Relaxed structures: MgO

In MgO, every Mg atom was replaced by Mn, Zn or Hg. Each began in the structure of MgO, and the atoms and the lattice relaxed within its symmetry.

MnO (R3m), spin-polarized, not the ground state, relaxed in r2SCAN (VASP):
{"group": "R3m", "cell": {"a": 3.408, "c": 24.335}, "sites": [["Mn", "3a", 0, 0, 0.2216], ["Mn", "3a", 0, 0, 0.4437], ["Mn", "3a", 0, 0, 0.9997], ["O", "3a", 0, 0, 0.0849], ["O", "3a", 0, 0, 0.3074], ["O", "3a", 0, 0, 0.529]]}

MnO (R3m), spin-polarized, not the ground state, relaxed in PBEsol (VASP):
{"group": "R3m", "cell": {"a": 3.381, "c": 24.168}, "sites": [["Mn", "3a", 0, 0, 0.2216], ["Mn", "3a", 0, 0, 0.4438], ["Mn", "3a", 0, 0, 0.9996], ["O", "3a", 0, 0, 0.0849], ["O", "3a", 0, 0, 0.3074], ["O", "3a", 0, 0, 0.5289]]}

ZnO (R3m), relaxed in r2SCAN (VASP):
{"group": "R3m", "cell": {"a": 3.236, "c": 23.59}, "sites": [["O", "3a", 0, 0, 0.4716], ["O", "3a", 0, 0, 0.6936], ["O", "3a", 0, 0, 0.9159], ["Zn", "3a", 0, 0, 0.5553], ["Zn", "3a", 0, 0, 0.7776], ["Zn", "3a", 0, 0, 0.9997]]}

HgO (R3m), relaxed in r2SCAN (VASP):
{"group": "R3m", "cell": {"a": 3.808, "c": 25.192}, "sites": [["Hg", "3a", 0, 0, 0.2166], ["Hg", "3a", 0, 0, 0.4386], ["Hg", "3a", 0, 0, 0.9941], ["O", "3a", 0, 0, 0.0897], ["O", "3a", 0, 0, 0.3134], ["O", "3a", 0, 0, 0.5339]]}

HgO (R3m), relaxed in PBEsol (VASP):
{"group": "R3m", "cell": {"a": 3.775, "c": 25.453}, "sites": [["Hg", "3a", 0, 0, 0.0044], ["Hg", "3a", 0, 0, 0.56], ["Hg", "3a", 0, 0, 0.782], ["O", "3a", 0, 0, 0.4675], ["O", "3a", 0, 0, 0.6883], ["O", "3a", 0, 0, 0.9116]]}

ZnO (R3m), held on the lattice of MgO, relaxed in r2SCAN (VASP):
{"group": "R3m", "cell": {"a": 3.251, "c": 23.196}, "sites": [["O", "3a", 0, 0, 0.4709], ["O", "3a", 0, 0, 0.693], ["O", "3a", 0, 0, 0.9153], ["Zn", "3a", 0, 0, 0.0003], ["Zn", "3a", 0, 0, 0.556], ["Zn", "3a", 0, 0, 0.7783]]}

ZnO (R3m), held on the lattice of MgO, relaxed in PBEsol (VASP):
{"group": "R3m", "cell": {"a": 3.263, "c": 23.246}, "sites": [["O", "3a", 0, 0, 0.0848], ["O", "3a", 0, 0, 0.3071], ["O", "3a", 0, 0, 0.5291], ["Zn", "3a", 0, 0, 0.2217], ["Zn", "3a", 0, 0, 0.444], ["Zn", "3a", 0, 0, 0.9996]]}
